Relaxed structures: LaRuCoB2

In LaRuCoB2, a fraction x of the La atoms was replaced by Y. Every composition used one cell of 10 atoms with 2 of these sites, and the atoms and the lattice relaxed.

LaRuCoB2 (I-4m2), relaxed in optPBE-vdW (VASP):
{"group": "I-4m2", "cell": {"a": 3.82, "c": 10.121}, "sites": [["B", "4e", 0, 0, 0.3292], ["Co", "2d", 0, 0.5, 0.75], ["La", "2a", 0, 0, 0], ["Ru", "2c", 0, 0.5, 0.25]]}

LaYRu2Co2B4 (C222), relaxed in PBEsol (our DFT code):
{"group": "C222", "cell": {"a": 5.294, "b": 9.635, "c": 5.299}, "sites": [["B", "4g", 0, 0.3382, 0], ["B", "4h", 0, 0.1665, 0.5], ["Co", "4k", 0.25, 0.25, 0.2485], ["La", "2c", 0, 0.5, 0.5], ["Ru", "4k", 0.25, 0.25, 0.7529], ["Y", "2a", 0, 0, 0]]}

LaYRu2Co2B4 (C222), relaxed in optPBE-vdW (VASP):
{"group": "C222", "cell": {"a": 5.368, "b": 9.772, "c": 5.373}, "sites": [["B", "4g", 0, 0.3368, 0], ["B", "4h", 0, 0.1677, 0.5], ["Co", "4k", 0.25, 0.25, 0.2485], ["La", "2c", 0, 0.5, 0.5], ["Ru", "4k", 0.25, 0.25, 0.753], ["Y", "2a", 0, 0, 0]]}

LaYRu2Co2B4 (C222), relaxed in HSE06 (our DFT code):
{"group": "C222", "cell": {"a": 5.352, "b": 9.673, "c": 5.353}, "sites": [["B", "4g", 0, 0.3278, 0], ["B", "4h", 0, 0.174, 0.5], ["Co", "4k", 0.25, 0.25, 0.2488], ["La", "2c", 0, 0.5, 0.5], ["Ru", "4k", 0.25, 0.25, 0.7521], ["Y", "2a", 0, 0, 0]]}

YRuCoB2 (I-4m2), relaxed in r2SCAN (our DFT code):
{"group": "I-4m2", "cell": {"a": 3.739, "c": 9.406}, "sites": [["B", "4e", 0, 0, 0.3393], ["Co", "2d", 0, 0.5, 0.75], ["Ru", "2c", 0, 0.5, 0.25], ["Y", "2a", 0, 0, 0]]}

YRuCoB2 (I-4m2), relaxed in PBEsol (our DFT code):
{"group": "I-4m2", "cell": {"a": 3.713, "c": 9.269}, "sites": [["B", "4e", 0, 0, 0.344], ["Co", "2d", 0, 0.5, 0.75], ["Ru", "2c", 0, 0.5, 0.25], ["Y", "2a", 0, 0, 0]]}

YRuCoB2 (I-4m2), relaxed in HSE06 (our DFT code):
{"group": "I-4m2", "cell": {"a": 3.756, "c": 9.313}, "sites": [["B", "4e", 0, 0, 0.3331], ["Co", "2d", 0, 0.5, 0.75], ["Ru", "2c", 0, 0.5, 0.25], ["Y", "2a", 0, 0, 0]]}
